Relaxed structures: WSSe

Biaxial strain was applied to WSSe in the (0001) plane. Positive strain is tensile. The atoms and the rest of the lattice relaxed, so that the only stress is the imposed one.

WSSe (P-6m2), -1% biaxial strain in the (0001) plane, relaxed in PBE+D3(BJ) (GPAW):
{"group": "P-6m2", "cell": {"a": 3.18, "c": 12.497}, "sites": [["S", "2g", 0, 0, 0.3747], ["Se", "2h", "1/3", "2/3", 0.1378], ["W", "1a", 0, 0, 0], ["W", "1d", "1/3", "2/3", 0.5]]}

WSSe (P-6m2), +1% biaxial strain in the (0001) plane, relaxed in PBE+D3(BJ) (GPAW):
{"group": "P-6m2", "cell": {"a": 3.245, "c": 12.409}, "sites": [["S", "2g", 0, 0, 0.3756], ["Se", "2h", "1/3", "2/3", 0.1368], ["W", "1a", 0, 0, 0], ["W", "1d", "1/3", "2/3", 0.5]]}

WSSe (P-6m2), +2% biaxial strain in the (0001) plane, relaxed in PBE+D3(BJ) (GPAW):
{"group": "P-6m2", "cell": {"a": 3.277, "c": 12.368}, "sites": [["S", "2g", 0, 0, 0.376], ["Se", "2h", "1/3", "2/3", 0.1363], ["W", "1a", 0, 0, 0], ["W", "1d", "1/3", "2/3", 0.5]]}

WSSe (P-6m2), +2% biaxial strain in the (0001) plane, other dimensions held, relaxed in PBE+D3(BJ) (GPAW):
{"group": "P-6m2", "cell": {"a": 3.277, "c": 12.453}, "sites": [["S", "2g", 0, 0, 0.3767], ["Se", "2h", "1/3", "2/3", 0.1354], ["W", "1a", 0, 0, 0], ["W", "1d", "1/3", "2/3", 0.5]]}
